Relaxed structures: TaW3Ag2

In TaW3Ag2, every Ag atom was replaced by Ru or Rh. Each began in the structure of TaW3Ag2, and the atoms and the lattice relaxed within its symmetry.

TaW3Ag2 (Cmmm), relaxed in PBEsol:
{"group": "Cmmm", "cell": {"a": 3.19, "b": 4.393, "c": 13.924}, "sites": [["Ag", "4l", 0, 0.5, 0.1721], ["Ta", "2a", 0, 0, 0], ["W", "2c", 0, 0.5, 0.5], ["W", "4k", 0, 0, 0.342]]}

TaW3Ru2 (Cmmm), unstable to distortion according to a learned potential, relaxed in PBEsol:
{"group": "Cmmm", "cell": {"a": 3.18, "b": 4.483, "c": 12.853}, "sites": [["Ru", "4l", 0, 0.5, 0.1641], ["Ta", "2a", 0, 0, 0], ["W", "2c", 0, 0.5, 0.5], ["W", "4k", 0, 0, 0.3282]]}

TaW3Rh2 (Cmmm), relaxed in PBEsol:
{"group": "Cmmm", "cell": {"a": 3.697, "b": 4.043, "c": 12.234}, "sites": [["Rh", "4l", 0, 0.5, 0.1656], ["Ta", "2a", 0, 0, 0], ["W", "2c", 0, 0.5, 0.5], ["W", "4k", 0, 0, 0.3196]]}

TaW3Ru2 (Cmmm), held on the lattice of TaW3Ag2, relaxed in r2SCAN:
{"group": "Cmmm", "cell": {"a": 3.19, "b": 4.43, "c": 14.089}, "sites": [["Ru", "4l", 0, 0.5, 0.1671], ["Ta", "2a", 0, 0, 0], ["W", "2c", 0, 0.5, 0.5], ["W", "4k", 0, 0, 0.3295]]}

TaW3Ru2 (Cmmm), held on the lattice of TaW3Ag2, relaxed in PBEsol:
{"group": "Cmmm", "cell": {"a": 3.19, "b": 4.393, "c": 13.924}, "sites": [["Ru", "4l", 0, 0.5, 0.1669], ["Ta", "2a", 0, 0, 0], ["W", "2c", 0, 0.5, 0.5], ["W", "4k", 0, 0, 0.3289]]}
